Relaxed structures: ZrSnSe4

In ZrSnSe4, one Sn atom in 5 was replaced by Ga, Nb or Sb. All runs used one cell of 30 atoms, in which the atoms and the lattice relaxed.

ZrSnSe4 (I-4), relaxed in r2SCAN+D3(BJ)-ATM:
{"group": "I-4", "cell": {"a": 5.856, "c": 11.004}, "sites": [["Se", "8g", 0.2334, 0.2556, 0.628], ["Sn", "2a", 0, 0, 0], ["Zr", "2c", 0, 0.5, 0.25]]}

ZrSnSe4 (I-4), relaxed in HSEsol:
{"group": "I-4", "cell": {"a": 5.89, "c": 10.784}, "sites": [["Se", "8g", 0.2372, 0.2569, 0.6288], ["Sn", "2a", 0, 0, 0], ["Zr", "2c", 0, 0.5, 0.25]]}

ZrSnSe4 (I-4), relaxed in HSE06:
{"group": "I-4", "cell": {"a": 6.202, "c": 10.673}, "sites": [["Se", "8g", 0.2431, 0.2436, 0.1288], ["Sn", "2a", 0, 0, 0], ["Zr", "2c", 0, 0.5, 0.25]]}

Ga substituting for Sn in ZrSnSe4 (I-4), 1 in 5, relaxed in r2SCAN:
{"group": "I-4", "cell": {"a": 13.314, "c": 10.861}, "sites": [["Ga", "2a", 0, 0, 0], ["Se", "8g", 0.0436, 0.8544, 0.1221], ["Se", "8g", 0.0471, 0.355, 0.8754], ["Se", "8g", 0.0545, 0.3452, 0.3711], ["Se", "8g", 0.0563, 0.8545, 0.6304], ["Se", "8g", 0.248, 0.7507, 0.8707], ["Sn", "8g", 0.0991, 0.702, 0.4987], ["Zr", "2c", 0, 0.5, 0.25], ["Zr", "8g", 0.0979, 0.197, 0.7557]]}

Ga substituting for Sn in ZrSnSe4 (I-4), 1 in 5, relaxed in PBEsol:
{"group": "I-4", "cell": {"a": 12.868, "c": 10.696}, "sites": [["Ga", "2a", 0, 0, 0], ["Se", "8g", 0.036, 0.8458, 0.8778], ["Se", "8g", 0.042, 0.3615, 0.1283], ["Se", "8g", 0.0586, 0.8632, 0.3655], ["Se", "8g", 0.0647, 0.3421, 0.6309], ["Se", "8g", 0.2431, 0.7522, 0.1302], ["Sn", "8g", 0.0958, 0.7036, 0.5009], ["Zr", "2d", 0, 0.5, 0.75], ["Zr", "8g", 0.0984, 0.1955, 0.24]]}

Ga substituting for Sn in ZrSnSe4 (I-4), 1 in 5, relaxed in r2SCAN+D3(BJ)-ATM:
{"group": "I-4", "cell": {"a": 13.012, "c": 10.899}, "sites": [["Ga", "2a", 0, 0, 0], ["Se", "8g", 0.041, 0.8502, 0.8786], ["Se", "8g", 0.0438, 0.3575, 0.1254], ["Se", "8g", 0.0574, 0.8588, 0.3698], ["Se", "8g", 0.0591, 0.3437, 0.6285], ["Se", "8g", 0.2447, 0.7523, 0.1289], ["Sn", "8g", 0.0984, 0.7023, 0.5011], ["Zr", "2d", 0, 0.5, 0.75], ["Zr", "8g", 0.0982, 0.1966, 0.2436]]}

Ga substituting for Sn in ZrSnSe4 (I-4), 1 in 5, relaxed in HSE06:
{"group": "I-4", "cell": {"a": 13.69, "c": 10.66}, "sites": [["Ga", "2a", 0, 0, 0], ["Se", "8g", 0.0458, 0.8588, 0.1238], ["Se", "8g", 0.0485, 0.3471, 0.3708], ["Se", "8g", 0.0513, 0.3505, 0.8768], ["Se", "8g", 0.0551, 0.8491, 0.6315], ["Se", "8g", 0.2479, 0.2486, 0.6287], ["Sn", "8g", 0.1005, 0.7017, 0.4986], ["Zr", "2c", 0, 0.5, 0.25], ["Zr", "8g", 0.0979, 0.1969, 0.7546]]}

Nb substituting for Sn in ZrSnSe4 (I-4), 1 in 5, relaxed in r2SCAN:
{"group": "I-4", "cell": {"a": 13.364, "c": 11.011}, "sites": [["Nb", "2a", 0, 0, 0], ["Se", "8g", 0.0371, 0.8522, 0.8808], ["Se", "8g", 0.0487, 0.3509, 0.1288], ["Se", "8g", 0.0511, 0.852, 0.37], ["Se", "8g", 0.0539, 0.3473, 0.6281], ["Se", "8g", 0.2493, 0.7497, 0.6305], ["Sn", "8g", 0.0982, 0.7003, 0.5006], ["Zr", "2d", 0, 0.5, 0.75], ["Zr", "8g", 0.0998, 0.1953, 0.2444]]}

Nb substituting for Sn in ZrSnSe4 (I-4), 1 in 5, relaxed in PBEsol:
{"group": "I-4", "cell": {"a": 12.778, "c": 11.028}, "sites": [["Nb", "2a", 0, 0, 0], ["Se", "8g", 0.028, 0.8426, 0.8833], ["Se", "8g", 0.042, 0.3546, 0.1335], ["Se", "8g", 0.0538, 0.8609, 0.3686], ["Se", "8g", 0.0651, 0.3452, 0.628], ["Se", "8g", 0.2456, 0.7519, 0.1313], ["Sn", "8g", 0.0957, 0.7, 0.4998], ["Zr", "2d", 0, 0.5, 0.75], ["Zr", "8g", 0.1004, 0.1905, 0.2407]]}

Nb substituting for Sn in ZrSnSe4 (I-4), 1 in 5, relaxed in r2SCAN+D3(BJ)-ATM:
{"group": "I-4", "cell": {"a": 12.988, "c": 11.108}, "sites": [["Nb", "2a", 0, 0, 0], ["Se", "8g", 0.0349, 0.847, 0.8823], ["Se", "8g", 0.0445, 0.3533, 0.1294], ["Se", "8g", 0.0529, 0.8571, 0.3706], ["Se", "8g", 0.0588, 0.3454, 0.6276], ["Se", "8g", 0.2466, 0.7517, 0.1295], ["Sn", "8g", 0.0978, 0.7004, 0.5001], ["Zr", "2d", 0, 0.5, 0.75], ["Zr", "8g", 0.0999, 0.1944, 0.244]]}

Nb substituting for Sn in ZrSnSe4 (I-4), 1 in 5, relaxed in HSE06:
{"group": "I-4", "cell": {"a": 13.83, "c": 10.744}, "sites": [["Nb", "2a", 0, 0, 0], ["Se", "8g", 0.0384, 0.8587, 0.1213], ["Se", "8g", 0.0483, 0.3499, 0.3713], ["Se", "8g", 0.0484, 0.8456, 0.6314], ["Se", "8g", 0.0538, 0.3476, 0.8722], ["Se", "8g", 0.2438, 0.7521, 0.3683], ["Sn", "8g", 0.0983, 0.7001, 0.4991], ["Zr", "2c", 0, 0.5, 0.25], ["Zr", "8g", 0.0999, 0.1959, 0.7562]]}

Sb substituting for Sn in ZrSnSe4 (I-4), 1 in 5, spin-polarized, relaxed in r2SCAN:
{"group": "I-4", "cell": {"a": 13.459, "c": 10.974}, "sites": [["Sb", "2a", 0, 0, 0], ["Se", "8g", 0.0487, 0.3534, 0.8711], ["Se", "8g", 0.0489, 0.8466, 0.1329], ["Se", "8g", 0.0499, 0.3462, 0.3712], ["Se", "8g", 0.0524, 0.8503, 0.6275], ["Se", "8g", 0.2451, 0.247, 0.1254], ["Sn", "8g", 0.1008, 0.6995, 0.5004], ["Zr", "2c", 0, 0.5, 0.25], ["Zr", "8g", 0.1014, 0.2021, 0.747]]}

Sb substituting for Sn in ZrSnSe4 (I-4), 1 in 5, spin-polarized, relaxed in PBEsol:
{"group": "I-4", "cell": {"a": 12.825, "c": 11.067}, "sites": [["Sb", "2a", 0, 0, 0], ["Se", "8g", 0.0397, 0.3573, 0.129], ["Se", "8g", 0.0447, 0.8383, 0.8659], ["Se", "8g", 0.056, 0.8592, 0.3716], ["Se", "8g", 0.059, 0.342, 0.6302], ["Se", "8g", 0.238, 0.7585, 0.1268], ["Sn", "8g", 0.1008, 0.6997, 0.5], ["Zr", "2d", 0, 0.5, 0.75], ["Zr", "8g", 0.1012, 0.2025, 0.2525]]}

Sb substituting for Sn in ZrSnSe4 (I-4), 1 in 5, spin-polarized, relaxed in r2SCAN+D3(BJ)-ATM:
{"group": "I-4", "cell": {"a": 13.055, "c": 11.104}, "sites": [["Sb", "2a", 0, 0, 0], ["Se", "8g", 0.0437, 0.3551, 0.1277], ["Se", "8g", 0.0467, 0.8417, 0.8672], ["Se", "8g", 0.0545, 0.8551, 0.373], ["Se", "8g", 0.0548, 0.3441, 0.6283], ["Se", "8g", 0.2419, 0.7568, 0.125], ["Sn", "8g", 0.1009, 0.6995, 0.4998], ["Zr", "2d", 0, 0.5, 0.75], ["Zr", "8g", 0.1014, 0.2022, 0.2529]]}

Sb substituting for Sn in ZrSnSe4 (I-4), 1 in 5, spin-polarized, relaxed in HSEsol:
{"group": "I-4", "cell": {"a": 13.143, "c": 10.871}, "sites": [["Sb", "2a", 0, 0, 0], ["Se", "8g", 0.0456, 0.3551, 0.129], ["Se", "8g", 0.0468, 0.8439, 0.8664], ["Se", "8g", 0.0528, 0.3442, 0.6294], ["Se", "8g", 0.0541, 0.8531, 0.3721], ["Se", "8g", 0.2434, 0.2438, 0.8746], ["Sn", "8g", 0.1008, 0.6994, 0.4997], ["Zr", "2d", 0, 0.5, 0.75], ["Zr", "8g", 0.1016, 0.2022, 0.253]]}

Sb substituting for Sn in ZrSnSe4 (I-4), 1 in 5, spin-polarized, relaxed in HSE06:
{"group": "I-4", "cell": {"a": 13.9, "c": 10.716}, "sites": [["Sb", "2a", 0, 0, 0], ["Se", "8g", 0.0445, 0.3488, 0.3707], ["Se", "8g", 0.0497, 0.8451, 0.6279], ["Se", "8g", 0.0517, 0.852, 0.1325], ["Se", "8g", 0.0543, 0.3515, 0.8696], ["Se", "8g", 0.2475, 0.7478, 0.3747], ["Sn", "8g", 0.1005, 0.6995, 0.5007], ["Zr", "2c", 0, 0.5, 0.25], ["Zr", "8g", 0.1015, 0.2021, 0.7469]]}
